Relaxed structures: Eu4Bi2O

Superlattices of Eu4Bi2O and Yb4Bi2O were built with (110) interfaces. Each has n planes of Eu and then n of Yb, and n was varied. Each stands free: its atoms and lattice relaxed, so the two kinds of layer share one in-plane lattice. The two pure crystals are given unstrained, in the same structure.

Eu4Bi2O (I4/mmm), spin-polarized, relaxed in PBEsol (VASP):
{"group": "I4/mmm", "cell": {"a": 4.82, "c": 16.723}, "sites": [["Bi", "4e", 0, 0, 0.3597], ["Eu", "4c", 0, 0.5, 0], ["Eu", "4e", 0, 0, 0.1632], ["O", "2a", 0, 0, 0]]}
